NaAlMo2O8 (P2)

NaAlMo2O8 was modelled from AgAlMo2O8 (P2; itself made from FeWO4 by substitution) by replacing Ag by Na.

Structure relaxed by PBE in the program VASP. Also run on that structure: the hybrid HSE06@PBE (GPAW) and SCAN (VASP). Relaxed separately: the machine-learned potential PET-MAD-S 1.6.

Computing times, on virtual CPUs of a shared server
Method | k-points | One run
PBE (VASP) | 6×5×5 | not given
SCAN (VASP) | 6×5×5 | not given
HSE06@PBE (GPAW) | 3×3×3 | 2.4 min on 4 CPUs
PET-MAD-S 1.6 | n/a | under 1 s on 1 CPU
One run is the wall time to compute the 12-atom cell from scratch, at fixed geometry with those k-points, plus any analysis of its bands, orbitals and charges, which differs between methods.

The HSE06@PBE k-mesh misses a band edge, which was reached by a step of 0.14 eV along the PBE bands.

The crystal is monoclinic (P2). Its primitive cell in POSCAR format:
NaAlMo2O8
1.0
4.7055 0 0.0126
0 5.7854 0
-0.0149 0 4.9486
O Al Mo Na
8 1 2 1
Direct
0.7596 0.3945 0.6193
0.2404 0.3945 0.3807
0.244 0.6418 0.821
0.756 0.6418 0.179
0.7475 0.8699 0.6864
0.2525 0.8699 0.3136
0.6806 0.0964 0.1912
0.3194 0.0964 0.8088
0 0.6693 0.5
0.5 0.1938 0.5
0.5 0.8151 0
0 0.3165 0

Na has 6 O at 2.19 to 2.38 Å; Al has 6 O at 1.90 to 2.04 Å; Mo has 6 O at 1.79 to 2.39 Å.

At 0 K, PBE finds no imaginary vibration at the zone centre, though PET-MAD-S 1.6 finds it unstable against strain.

Band gap (eV): PBE gives 2.29, HSE06@PBE gives 4.10, SCAN gives 2.60
Formation energy (eV/atom): PBE gives −2.168
Volume per atom (Å³): PBE gives 11.23, PET-MAD-S 1.6 gives 10.85
Mean static permittivity: PBE gives 28.2
Mean electronic permittivity: PBE gives 5.05
Highest TO phonon at Γ (cm⁻¹): PBE gives 869, PET-MAD-S 1.6 gives 898

In PBE the gap is indirect; the valence edge is mainly O p; the conduction edge is mainly Mo d.